Relaxed structures: Ba2Pd4Sn3Bi

In Ba2Pd4Sn3Bi, one Sn atom in 9 (5-fold site) was replaced by Ga, Sb or Pb. All runs used one cell of 30 atoms, in which the atoms and the lattice relaxed.

Ba2Pd4Sn3Bi (C222), relaxed in PBEsol:
{"group": "C222", "cell": {"a": 6.783, "b": 6.785, "c": 10.554}, "sites": [["Ba", "4k", 0.25, 0.25, 0.7554], ["Bi", "2d", 0, 0, 0.5], ["Pd", "2a", 0, 0, 0], ["Pd", "2b", 0, 0.5, 0], ["Pd", "4k", 0.25, 0.25, 0.3668], ["Sn", "2c", 0, 0.5, 0.5], ["Sn", "4k", 0.25, 0.25, 0.1128]]}

Ga substituting for Sn (5-fold site) in Ba2Pd4Sn3Bi (C222), 1 in 9, relaxed in PBEsol:
30
Lattice="4.8125 4.8151 0 -4.7684 9.5861 0 0 0 10.4176" pbc="T T T"
Sn 2.414 4.808 1.084
Sn -2.385 4.797 1.161
Sn -2.369 9.589 1.161
Ba 0.007 2.4 2.529
Ba 0.027 7.199 2.542
Ba 0.032 12.003 2.542
Pd 2.414 4.808 3.782
Pd -2.359 9.585 3.83
Pd 2.418 9.616 3.83
Bi 0.017 4.811 5.212
Sn -2.377 7.193 5.244
Sn 2.416 7.208 5.214
Bi 0.029 9.601 5.25
Sn -2.357 11.993 5.214
Bi 0.042 14.391 5.212
Pd 0.007 2.4 6.594
Pd 0.035 7.19 6.667
Pd 0.024 12.011 6.667
Ba 2.414 4.808 7.874
Ba -2.364 9.586 7.903
Ba 2.423 9.616 7.903
Ga 0.007 2.4 9.099
Sn 0.112 7.111 9.36
Sn -0.053 12.091 9.36
Pd 0.027 0.236 10.367
Pd 2.175 2.379 10.366
Pd -0.013 4.564 10.367
Pd -2.377 7.193 10.405
Pd 2.652 7.237 10.366
Pd 0.029 9.601 10.41

Ga substituting for Sn (5-fold site) in Ba2Pd4Sn3Bi (C222), 1 in 9, relaxed in r2SCAN:
30
Lattice="4.8571 4.8588 0 -4.8238 9.6843 0 0 0 10.5461" pbc="T T T"
Sn 2.434 4.853 1.09
Sn -2.409 4.842 1.156
Sn -2.404 9.69 1.156
Ba 0.006 2.424 2.562
Ba 0.022 7.268 2.579
Ba 0.022 12.123 2.579
Pd 2.434 4.853 3.832
Pd -2.393 9.684 3.869
Pd 2.437 9.707 3.869
Bi 0.012 4.853 5.278
Sn -2.406 7.266 5.302
Sn 2.438 7.278 5.28
Bi 0.022 9.695 5.308
Sn -2.394 12.113 5.28
Bi 0.032 14.538 5.278
Pd 0.006 2.424 6.701
Pd 0.03 7.261 6.745
Pd 0.014 12.13 6.745
Ba 2.434 4.853 7.968
Ba -2.397 9.683 7.991
Ba 2.441 9.708 7.991
Ga 0.006 2.424 9.253
Sn 0.096 7.192 9.479
Sn -0.052 12.199 9.479
Pd 0.023 0.225 10.494
Pd 2.209 2.405 10.493
Pd -0.012 4.623 10.494
Pd -2.406 7.266 10.539
Pd 2.659 7.301 10.493
Pd 0.022 9.695 10.544

Sb substituting for Sn (5-fold site) in Ba2Pd4Sn3Bi (C222), 1 in 9, relaxed in PBEsol:
30
Lattice="4.7498 4.7465 0 -4.7605 9.5036 0 0 0 10.74" pbc="T T T"
Pd -2.382 7.127 0.005
Pd -0.007 9.5 0.008
Sn -2.351 4.725 1.211
Sn -2.413 9.529 1.211
Sn 2.373 4.748 1.296
Ba -0.009 7.134 2.609
Ba -0.005 11.866 2.609
Ba -0.002 2.375 2.659
Pd -2.368 9.487 3.906
Pd 2.354 9.513 3.906
Pd 2.373 4.748 3.968
Bi -0.022 4.777 5.367
Sn -2.382 7.127 5.381
Sn 2.352 7.14 5.365
Bi -4.742 9.477 5.367
Bi -0.007 9.5 5.382
Sn -2.366 11.86 5.365
Pd -0.002 2.375 6.734
Pd -0.01 7.133 6.858
Pd -0.004 11.867 6.858
Ba 2.373 4.748 8.084
Ba -2.371 9.493 8.139
Ba 2.357 9.507 8.139
Sb -0.002 2.375 9.386
Sn 0.032 7.086 9.562
Sn -0.046 11.914 9.562
Pd 2.291 2.421 10.724
Pd 0.045 4.666 10.727
Pd 4.701 4.831 10.727
Pd 2.455 7.075 10.724

Sb substituting for Sn (5-fold site) in Ba2Pd4Sn3Bi (C222), 1 in 9, relaxed in r2SCAN:
30
Lattice="4.8003 4.7976 0 -4.8227 9.6176 0 0 0 10.8431" pbc="T T T"
Pd -2.415 7.211 0.01
Pd -0.015 9.61 0.011
Sn -2.386 4.786 1.207
Sn -2.444 9.637 1.207
Sn 2.396 4.801 1.284
Ba -0.013 7.214 2.643
Ba -0.017 12.006 2.643
Ba -0.004 2.403 2.679
Pd -2.404 9.6 3.948
Pd 2.374 9.62 3.948
Pd 2.396 4.801 4
Bi -0.024 4.83 5.418
Sn -2.415 7.211 5.432
Sn 2.376 7.219 5.415
Bi -4.807 9.593 5.418
Bi -0.015 9.61 5.434
Sn -2.406 12.001 5.415
Pd -0.004 2.403 6.799
Pd -0.014 7.214 6.917
Pd -0.016 12.006 6.917
Ba 2.396 4.801 8.166
Ba -2.41 9.608 8.21
Ba 2.38 9.612 8.21
Sb -0.004 2.403 9.506
Sn 0.017 7.177 9.668
Sn -0.047 12.044 9.668
Pd 2.331 2.445 10.828
Pd 0.039 4.735 10.83
Pd 4.754 4.867 10.83
Pd 2.461 7.158 10.828

Pb substituting for Sn (5-fold site) in Ba2Pd4Sn3Bi (C222), 1 in 9, relaxed in PBEsol:
30
Lattice="4.8133 4.8154 0 -4.7986 9.616 0 0 0 10.5634" pbc="T T T"
Pd -0.011 5.008 0.034
Pd -2.397 7.213 0.004
Pd 2.217 7.232 0.035
Pd 0.01 9.621 0.002
Pd -2.197 12.01 0.035
Pd 0.03 14.234 0.034
Sn 2.409 4.813 1.169
Sn -2.391 9.617 1.199
Sn 2.411 9.625 1.199
Ba 0.002 2.405 2.591
Ba 0.007 7.215 2.591
Ba 0.013 12.027 2.591
Pd -2.386 4.798 3.881
Pd 2.409 4.813 3.863
Pd -2.408 9.629 3.881
Sn 2.402 2.418 5.282
Bi 0.016 4.8 5.283
Bi 4.802 4.825 5.283
Sn -2.397 7.213 5.267
Sn 2.417 7.208 5.282
Bi 0.01 9.621 5.262
Pd 0.001 7.219 6.635
Pd 0.018 12.023 6.635
Pd 0.002 2.405 6.695
Ba -2.366 4.773 7.971
Ba 2.409 4.813 8.01
Ba -2.427 9.653 7.971
Sn -0.07 7.294 9.283
Sn 0.09 11.947 9.283
Pb 0.002 2.405 9.513

Pb substituting for Sn (5-fold site) in Ba2Pd4Sn3Bi (C222), 1 in 9, relaxed in r2SCAN:
30
Lattice="4.8687 4.8711 0 -4.862 9.7356 0 0 0 10.6532" pbc="T T T"
Pd -0.005 5.058 0.036
Pd -2.43 7.302 0.002
Pd 2.253 7.311 0.036
Pd 0.004 9.738 0.001
Pd -2.244 12.165 0.036
Pd 0.014 14.418 0.036
Sn -2.429 4.865 1.181
Sn 2.435 4.87 1.168
Sn -2.431 9.739 1.181
Ba 0.001 2.434 2.625
Ba 0.001 7.306 2.616
Ba 0.008 12.17 2.616
Pd -2.421 4.86 3.91
Pd 2.435 4.87 3.904
Pd -2.439 9.744 3.91
Sn 2.436 2.443 5.326
Bi 0.01 4.868 5.327
Bi 4.861 4.872 5.327
Sn -2.43 7.302 5.315
Sn 2.435 7.297 5.326
Bi 0.004 9.738 5.311
Pd 0.001 2.434 6.72
Pd -0.007 7.31 6.705
Pd 0.016 12.166 6.705
Ba -2.403 4.838 8.034
Ba -2.457 9.767 8.034
Ba 2.435 4.87 8.065
Sn -0.065 7.373 9.397
Sn 0.074 12.103 9.397
Pb 0.001 2.434 9.593
